Crystal record: CsRbAg6TeS3 (Cm)

CsRbAg6TeS3 was modelled from RbAg3Te2 (P-3m1) by replacing 50% of the Rb by Cs in an ordered pattern, then replacing 75% of the Te by S in an ordered pattern.

Method
HSE06: hybrid DFT, gave the structure
r2SCAN: meta-GGA DFT, relaxed for itself
HISS+SOC: hybrid DFT, relaxed for itself

Computing times, on virtual CPUs of a shared AMD EPYC server
Method | k-points | One run
HSE06 | 3×3×3 | 2.4 min on 2 CPUs
r2SCAN | 5×5×5 | 2.7 min on 2 CPUs
HISS+SOC | 3×3×3 | 5 min on 16 CPUs
One run is the wall time to compute the 12-atom cell from scratch, at fixed geometry with those k-points, plus any analysis of its bands, orbitals and charges, which differs between methods. Semilocal runs correct the energies, forces and stresses of HSE06 and HISS+SOC for a coarse k-mesh, and a single run's time leaves them out.

The formation energy's elemental references include the S8 molecule. HISS is a doubly range-separated hybrid on PBE, with exact exchange only at middle range. The HSE06 k-mesh is coarse, which can put its gap about 0.05 eV off.

Structure
The crystal is monoclinic (Cm). Its primitive cell in POSCAR format:
CsRbAg6TeS3
1.0
0 5.9544 0
-5.2106 -2.9772 6.4484
5.408 2.9772 6.605
Cs Rb Ag S Te
1 1 6 3 1
Direct
0.0197 0.0182 0.9788
0.947 0.449 0.555
0.0059 0.5169 0.0042
0.004 0.9953 0.4935
0.5031 0.749 0.7429
0.5019 0.2603 0.2565
0.5068 0.5169 0.0042
0.4977 0.9953 0.4935
0.3547 0.735 0.0257
0.3344 0.2106 0.5419
0.6643 0.3008 0.9723
0.6605 0.7526 0.4316

Rb has 3 S at 3.52 to 3.59 Å.

Properties
Band gap (eV): HSE06 gives 2.82, r2SCAN gives 2.08, HISS+SOC gives 2.98
Formation energy (eV/atom): HSE06 gives −0.513, r2SCAN gives −0.503
Volume per atom (Å³): HSE06 gives 34.38, r2SCAN gives 32.09, HISS+SOC gives 33.74
Bulk modulus (GPa): HSE06 gives 10, r2SCAN gives 13
Harmonic-mean electron mass (m_e): HISS+SOC gives 0.622
Harmonic-mean hole mass (m_e): r2SCAN gives 0.62, HISS+SOC gives 0.72

In HSE06 the gap is indirect.

Stability
At 0 K, PBEsol in a DFT program finds a vibration that is very soft or unstable.